Relaxed structures: VAlBi

Films of VAlBi with (0001) faces were cut to different thicknesses. Each has the bulk's composition, and bare surfaces. The in-plane lattice was held at the bulk's, and all atoms relaxed.

The (0001) surface of VAlBi (P3112), 4.8 Å film, spin-polarized, relaxed in PBE (VASP):
6
Lattice="5.1953 0 0 -2.5977 4.4993 0 0 0 15.4155" pbc="T T F"
Bi 4.051 0.686 5.93
Al -1.316 3.495 6.777
V 1.632 1.936 6.981
V 2.493 0.445 8.435
Al -0.229 1.612 8.639
Bi 2.619 3.166 9.486

The (0001) surface of VAlBi (P3112), 7.2 Å film, spin-polarized, relaxed in PBE (VASP):
9
Lattice="5.1953 0 0 -2.5977 4.4993 0 0 0 17.8309" pbc="T T F"
Bi 3.864 0.753 6.036
Al -1.217 3.858 6.65
V 1.192 2.245 6.685
Al 0 1.369 8.915
Bi 2.598 2.933 8.915
V 0 4.482 8.915
V -1.192 2.245 11.146
Al 1.217 3.858 11.181
Bi 1.332 0.753 11.795

The (0001) surface of VAlBi (P3112), 12.1 Å film, spin-polarized, relaxed in PBE (VASP) (doubtful):
15
Lattice="5.1953 0 0 -2.5977 4.4993 0 0 0 22.6618" pbc="T T F"
Bi 4.146 0.435 5.848
Al -0.788 3.202 6.585
V 1.621 1.473 6.912
V 2.58 0.056 8.765
Al -0.118 1.567 8.91
Bi 2.623 3.107 8.881
Bi 1.319 0.762 11.331
V -1.292 2.253 11.331
Al 1.19 3.686 11.331
Bi 4.002 0.718 13.781
Al -1.299 3.614 13.752
V 1.339 2.206 13.897
V 2.086 0.668 15.749
Al -0.219 2.216 16.077
Bi 2.45 3.373 16.814
